Relaxed structures: HfVO4

One point defect at a time was put into HfVO4: O vacancy (next to 2 Hf and 1 V); V vacancy. The perfect cell has 24 atoms. Its lattice was held, and the atoms relaxed.

HfVO4 (Cmmm), spin-polarized, relaxed in PBEsol (VASP):
{"group": "Cmmm", "cell": {"a": 6.527, "b": 6.589, "c": 3.081}, "sites": [["Hf", "2a", 0, 0, 0], ["O", "4h", 0.2071, 0, 0.5], ["O", "4i", 0, 0.3159, 0], ["V", "2c", 0, 0.5, 0.5]]}

A neutral O vacancy (next to 2 Hf and 1 V) in HfVO4 (Cmmm), 24-atom cell, spin-polarized, relaxed in PBEsol (VASP):
{"group": "Imm2", "cell": {"a": 6.589, "b": 12.322, "c": 6.527}, "sites": [["Hf", "4d", 0, 0.1218, 0.991], ["Hf", "4d", 0, 0.3659, 0.0033], ["O", "2a", 0, 0, 0.2017], ["O", "2a", 0, 0, 0.7902], ["O", "2b", 0, 0.5, 0.8163], ["O", "4d", 0, 0.2428, 0.2045], ["O", "4d", 0, 0.2548, 0.7961], ["O", "8e", 0.1816, 0.3806, 0.4826], ["O", "8e", 0.1902, 0.121, 0.5107], ["V", "2a", 0, 0, 0.4965], ["V", "2b", 0, 0.5, 0.5351], ["V", "4d", 0, 0.2491, 0.495]]}

A neutral V vacancy in HfVO4 (Cmmm), 24-atom cell, spin-polarized, relaxed in PBEsol (VASP):
{"group": "Imm2", "cell": {"a": 6.527, "b": 12.322, "c": 6.589}, "sites": [["Hf", "4d", 0, 0.1259, 0.9801], ["Hf", "4d", 0, 0.3799, 0.0276], ["O", "4c", 0.1985, 0.5, 0.0238], ["O", "4c", 0.2089, 0, 0.9929], ["O", "4d", 0, 0.1424, 0.293], ["O", "4d", 0, 0.1523, 0.684], ["O", "4d", 0, 0.3716, 0.3322], ["O", "4d", 0, 0.3921, 0.7028], ["O", "8e", 0.2127, 0.2475, 0.9947], ["V", "2b", 0, 0.5, 0.5427], ["V", "4d", 0, 0.2347, 0.475]]}
